Relaxed structures: GeSi7

Biaxial strain was applied to GeSi7 in the (001) plane. Positive strain is tensile. The atoms and the rest of the lattice relaxed, so that the only stress is the imposed one.

GeSi7 (I-42m), relaxed in revTPSS (VASP):
{"group": "I-42m", "cell": {"a": 5.449, "c": 10.899}, "sites": [["Ge", "2a", 0, 0, 0], ["Si", "2b", 0, 0, 0.5], ["Si", "4d", 0, 0.5, 0.25], ["Si", "8i", 0.2464, 0.2464, 0.6263]]}

GeSi7 (I-42m), +1% biaxial strain in the (001) plane, relaxed in r2SCAN (VASP):
{"group": "I-42m", "cell": {"a": 5.52, "c": 10.849}, "sites": [["Ge", "2a", 0, 0, 0], ["Si", "2b", 0, 0, 0.5], ["Si", "4d", 0, 0.5, 0.25], ["Si", "8i", 0.2465, 0.2465, 0.6263]]}

GeSi7 (I-42m), +1% biaxial strain in the (001) plane, relaxed in PBEsol (Quantum ESPRESSO):
{"group": "I-42m", "cell": {"a": 5.512, "c": 10.828}, "sites": [["Ge", "2a", 0, 0, 0], ["Si", "2b", 0, 0, 0.5], ["Si", "4d", 0, 0.5, 0.25], ["Si", "8i", 0.2464, 0.2464, 0.6263]]}

GeSi7 (I-42m), +1% biaxial strain in the (001) plane, relaxed in LDA (GPAW):
{"group": "I-42m", "cell": {"a": 5.486, "c": 10.776}, "sites": [["Ge", "2a", 0, 0, 0], ["Si", "2b", 0, 0, 0.5], ["Si", "4d", 0, 0.5, 0.25], ["Si", "8i", 0.2463, 0.2463, 0.6264]]}

GeSi7 (I-42m), +1% biaxial strain in the (001) plane, relaxed in revTPSS (VASP):
{"group": "I-42m", "cell": {"a": 5.504, "c": 10.811}, "sites": [["Ge", "2a", 0, 0, 0], ["Si", "2b", 0, 0, 0.5], ["Si", "4d", 0, 0.5, 0.25], ["Si", "8i", 0.2464, 0.2464, 0.6263]]}

GeSi7 (I-42m), +2% biaxial strain in the (001) plane, relaxed in r2SCAN (VASP):
{"group": "I-42m", "cell": {"a": 5.574, "c": 10.77}, "sites": [["Ge", "2a", 0, 0, 0], ["Si", "2b", 0, 0, 0.5], ["Si", "4d", 0, 0.5, 0.25], ["Si", "8i", 0.2464, 0.2464, 0.6263]]}

GeSi7 (I-42m), +2% biaxial strain in the (001) plane, relaxed in PBEsol (Quantum ESPRESSO):
{"group": "I-42m", "cell": {"a": 5.567, "c": 10.741}, "sites": [["Ge", "2a", 0, 0, 0], ["Si", "2b", 0, 0, 0.5], ["Si", "4d", 0, 0.5, 0.25], ["Si", "8i", 0.2464, 0.2464, 0.6264]]}

GeSi7 (I-42m), +2% biaxial strain in the (001) plane, relaxed in LDA (GPAW):
{"group": "I-42m", "cell": {"a": 5.541, "c": 10.687}, "sites": [["Ge", "2a", 0, 0, 0], ["Si", "2b", 0, 0, 0.5], ["Si", "4d", 0, 0.5, 0.25], ["Si", "8i", 0.2464, 0.2464, 0.6264]]}

GeSi7 (I-42m), +2% biaxial strain in the (001) plane, relaxed in revTPSS (VASP):
{"group": "I-42m", "cell": {"a": 5.558, "c": 10.722}, "sites": [["Ge", "2a", 0, 0, 0], ["Si", "2b", 0, 0, 0.5], ["Si", "4d", 0, 0.5, 0.25], ["Si", "8i", 0.2464, 0.2464, 0.6264]]}

GeSi7 (I-42m), +3% biaxial strain in the (001) plane, relaxed in r2SCAN (VASP):
{"group": "I-42m", "cell": {"a": 5.629, "c": 10.689}, "sites": [["Ge", "2a", 0, 0, 0], ["Si", "2b", 0, 0, 0.5], ["Si", "4d", 0, 0.5, 0.25], ["Si", "8i", 0.2464, 0.2464, 0.6264]]}

GeSi7 (I-42m), +3% biaxial strain in the (001) plane, relaxed in PBEsol (Quantum ESPRESSO):
{"group": "I-42m", "cell": {"a": 5.622, "c": 10.646}, "sites": [["Ge", "2a", 0, 0, 0], ["Si", "2b", 0, 0, 0.5], ["Si", "4d", 0, 0.5, 0.25], ["Si", "8i", 0.2464, 0.2464, 0.6264]]}

GeSi7 (I-42m), +3% biaxial strain in the (001) plane, relaxed in LDA (GPAW):
{"group": "I-42m", "cell": {"a": 5.595, "c": 10.591}, "sites": [["Ge", "2a", 0, 0, 0], ["Si", "2b", 0, 0, 0.5], ["Si", "4d", 0, 0.5, 0.25], ["Si", "8i", 0.2464, 0.2464, 0.6264]]}

GeSi7 (I-42m), +3% biaxial strain in the (001) plane, relaxed in revTPSS (VASP):
{"group": "I-42m", "cell": {"a": 5.613, "c": 10.631}, "sites": [["Ge", "2a", 0, 0, 0], ["Si", "2b", 0, 0, 0.5], ["Si", "4d", 0, 0.5, 0.25], ["Si", "8i", 0.2464, 0.2464, 0.6264]]}

GeSi7 (I-42m), +3% biaxial strain in the (001) plane, other dimensions held, relaxed in r2SCAN (VASP):
{"group": "I-42m", "cell": {"a": 5.629, "c": 10.929}, "sites": [["Ge", "2a", 0, 0, 0], ["Si", "2b", 0, 0, 0.5], ["Si", "4d", 0, 0.5, 0.25], ["Si", "8i", 0.2464, 0.2464, 0.6263]]}

GeSi7 (I-42m), +3% biaxial strain in the (001) plane, other dimensions held, relaxed in PBEsol (Quantum ESPRESSO):
{"group": "I-42m", "cell": {"a": 5.622, "c": 10.915}, "sites": [["Ge", "2a", 0, 0, 0], ["Si", "2b", 0, 0, 0.5], ["Si", "4d", 0, 0.5, 0.25], ["Si", "8i", 0.2463, 0.2463, 0.6264]]}

GeSi7 (I-42m), +3% biaxial strain in the (001) plane, other dimensions held, relaxed in LDA (GPAW):
{"group": "I-42m", "cell": {"a": 5.595, "c": 10.863}, "sites": [["Ge", "2a", 0, 0, 0], ["Si", "2b", 0, 0, 0.5], ["Si", "4d", 0, 0.5, 0.25], ["Si", "8i", 0.2463, 0.2463, 0.6264]]}

GeSi7 (I-42m), +3% biaxial strain in the (001) plane, other dimensions held, relaxed in revTPSS (VASP):
{"group": "I-42m", "cell": {"a": 5.613, "c": 10.899}, "sites": [["Ge", "2a", 0, 0, 0], ["Si", "2b", 0, 0, 0.5], ["Si", "4d", 0, 0.5, 0.25], ["Si", "8i", 0.2463, 0.2463, 0.6264]]}
